Computed properties of TaW2Ru (Fm-3m)

TaW2Ru was modelled from TaW2Ag (Fm-3m; itself made from W by substitution) by replacing Ag by Ru.

How was it computed?
The geometry is from r2SCAN (VASP, 500 eV cutoff) under symmetry constraints. Single-point runs followed with the hybrid HSE06 (VASP) and RPA@r2SCAN (VASP). Values from PBEsol (VASP) follow a separate relaxation.

Computing times, on virtual CPUs of a shared Intel Xeon server
Method | k-points | One run
r2SCAN (VASP) | 9×9×9 | not given
r2SCAN (GPAW) | 9×9×9 | 1.7 min on 2 CPUs
PBEsol (VASP) | 9×9×9 | not given
r2SCAN+SOC (VASP) | 9×9×9 | not given
OFR2 (VASP) | 9×9×9 | not given
HSE06 (VASP) | 8×8×8 | not given
RPA@r2SCAN (VASP) | n/a | not given
PBEsol+DMFT (w2dynamics) | 16×16×16 | not given
One run is the wall time to compute the 4-atom cell from scratch, at fixed geometry with those k-points, plus any analysis of its bands, orbitals and charges, which differs between methods. HSE06 (VASP) takes its exact exchange from every second k-point along each axis. The RPA's time for a cell covers about twenty starts of its program, on the primitive cell and several k-meshes, which count as one run. DMFT's k-points and times are for primitive cells, which can have fewer atoms, and one run covers its bands and all the iterations of its loop.

The RPA's numerical error is about 5 meV per atom in a crystal with a clear gap and 15 in one without, or at times three times that, so it doesn't resolve smaller differences. HSE06 tends to make a metal's bands too wide and its moments too large, so a GGA is often nearer to measurement. The density of states is a broadened average over interpolated bands, and can be 20% or more from the value at the Fermi level itself.

Where are the atoms?
data_TaW2Ru
_symmetry_space_group_name_H-M 'Fm-3m'
_symmetry_Int_Tables_number 225
_cell_length_a 6.329
_cell_length_b 6.329
_cell_length_c 6.329
_cell_angle_alpha 90
_cell_angle_beta 90
_cell_angle_gamma 90
loop_
_atom_site_label
_atom_site_fract_x
_atom_site_fract_y
_atom_site_fract_z
Ru1 0 0 0
Ta1 0 0 0.5
W1 0.25 0.25 0.25

What does the calculation predict?
Property | Method and value
Formation energy (eV/atom) | r2SCAN gives 0.123, PBEsol gives 0.115, RPA@r2SCAN gives 0.125
Volume per atom (Å³) | r2SCAN gives 15.84, PBEsol gives 15.57
Bulk modulus (GPa) | PBEsol gives 292
Density of states at E_F (states/eV per atom) | r2SCAN gives 0.77, HSE06 gives 0.60, PBEsol gives 0.85
Shear modulus (GPa) | PBEsol gives 118
Debye temperature from elasticity (K) | PBEsol gives 348
Highest phonon at Γ (cm⁻¹) | PBEsol gives 194

It has no band gap in r2SCAN, and the states at the Fermi level are mainly W d and Ru d. It has none in HSE06 either. Dynamical mean-field theory (PBEsol+DMFT in w2dynamics; U = 4.7 eV and J = 0.62 eV on Ru d) describes the paramagnet at 600 K. Such results depend on U and J. The paramagnet is a Fermi liquid. It has a mass enhancement of 1.1 and no large unscreened d moment.

What is known of its stability?
At 0 K, PBEsol finds no imaginary vibration at the zone centre. In r2SCAN it is unstable against its elements.